Computed properties of In5PAs3Sb (R3m)

The starting structure is that of InAs (F-43m), with 1/5 of the As replaced by P and 1/5 of the As replaced by Sb in one ordered arrangement.

We optimised the atoms and lattice with plane-wave PBEsol in VASP, keeping the symmetry. For comparison we relaxed it with the machine-learned potential PET-MAD-S 1.6.

Computing times, on virtual CPUs of a shared server
Method | k-points | One run
PBEsol (VASP) | 6×6×6 | 4.1 min on 2 CPUs
PET-MAD-S 1.6 | n/a | under 1 s on 1 CPU
One run is the wall time to compute the 10-atom cell from scratch, at fixed geometry with those k-points, plus any analysis of its bands, orbitals and charges, which differs between methods.

The formation energy's elemental references include orthorhombic P.

The crystal is trigonal (R3m). Its primitive cell in JSON:
{"lattice_angstrom": [[-4.337, 0.0, 0.0], [2.1685, -3.756, 0.0], [2.1685, 1.252, 17.7405]], "species": ["P", "As", "As", "As", "In", "In", "In", "In", "In", "Sb"], "fractional": [[0.7978, 0.3989, 0.1968], [0.0036, 0.0018, 0.0054], [0.2054, 0.6027, 0.8082], [0.593, 0.7965, 0.3896], [0.3047, 0.6524, 0.9571], [0.5065, 0.2532, 0.7597], [0.6915, 0.8458, 0.5373], [0.8938, 0.4469, 0.3408], [0.1029, 0.0515, 0.1544], [0.4006, 0.2003, 0.6009]]}

Property | Method and value
Formation energy (eV/atom) | PBEsol gives −0.146, PET-MAD-S 1.6 gives −0.330
Volume per atom (Å³) | PBEsol gives 28.90, PET-MAD-S 1.6 gives 29.07
Bulk modulus (GPa) | PET-MAD-S 1.6 gives 54
Highest TO phonon at Γ (cm⁻¹) | PBEsol gives 299, PET-MAD-S 1.6 gives 312

It has no band gap in PBEsol.

At 0 K, PET-MAD-S 1.6 finds no imaginary vibration in a supercell of 40 atoms.